Relaxed structures: W3MoSe8

A uniaxial stress strained W3MoSe8 along [010]. Positive strain is tensile. Indices refer to the conventional cell of the ordered crystal (Pmm2). On the hexagonal axes of the simpler crystal in which Mo and W aren't told apart, [010] is of the type <0001>. The atoms and the rest of the lattice relaxed, so that the only stress is the imposed one.

W3MoSe8 (Pmm2), +1.2% uniaxial strain along [010], relaxed in PBE+D3(BJ):
{"group": "Pmm2", "cell": {"a": 3.277, "b": 12.927, "c": 5.676}, "sites": [["Mo", "1b", 0, 0.5, 0.3324], ["Se", "2g", 0, 0.1305, 0.3333], ["Se", "2g", 0, 0.37, 0.6663], ["Se", "2h", 0.5, 0.1305, 0.8334], ["Se", "2h", 0.5, 0.3699, 0.167], ["W", "1a", 0, 0, 0.6666], ["W", "1c", 0.5, 0, 0.1667], ["W", "1d", 0.5, 0.5, 0.8343]]}

W3MoSe8 (Pmm2), +2.4% uniaxial strain along [010], relaxed in PBE+D3(BJ):
{"group": "Pmm2", "cell": {"a": 3.275, "b": 13.08, "c": 5.674}, "sites": [["Mo", "1b", 0, 0.5, 0.3325], ["Se", "2g", 0, 0.1292, 0.3333], ["Se", "2g", 0, 0.3714, 0.6664], ["Se", "2h", 0.5, 0.1292, 0.8333], ["Se", "2h", 0.5, 0.3712, 0.167], ["W", "1a", 0, 0, 0.6666], ["W", "1c", 0.5, 0, 0.1666], ["W", "1d", 0.5, 0.5, 0.8344]]}

W3MoSe8 (Pmm2), +3.6% uniaxial strain along [010], relaxed in PBE+D3(BJ):
{"group": "Pmm2", "cell": {"a": 3.274, "b": 13.234, "c": 5.672}, "sites": [["Mo", "1b", 0, 0.5, 0.3325], ["Se", "2g", 0, 0.1278, 0.3332], ["Se", "2g", 0, 0.3727, 0.6664], ["Se", "2h", 0.5, 0.1278, 0.8333], ["Se", "2h", 0.5, 0.3726, 0.1671], ["W", "1a", 0, 0, 0.6665], ["W", "1c", 0.5, 0, 0.1666], ["W", "1d", 0.5, 0.5, 0.8344]]}

W3MoSe8 (Pmm2), +3.6% uniaxial strain along [010], other dimensions held, relaxed in PBE+D3(BJ):
{"group": "Pmm2", "cell": {"a": 3.279, "b": 13.234, "c": 5.68}, "sites": [["Mo", "1b", 0, 0.5, 0.3325], ["Se", "2g", 0, 0.1277, 0.3332], ["Se", "2g", 0, 0.3728, 0.6664], ["Se", "2h", 0.5, 0.1277, 0.8332], ["Se", "2h", 0.5, 0.3727, 0.1671], ["W", "1a", 0, 0, 0.6665], ["W", "1c", 0.5, 0, 0.1666], ["W", "1d", 0.5, 0.5, 0.8344]]}
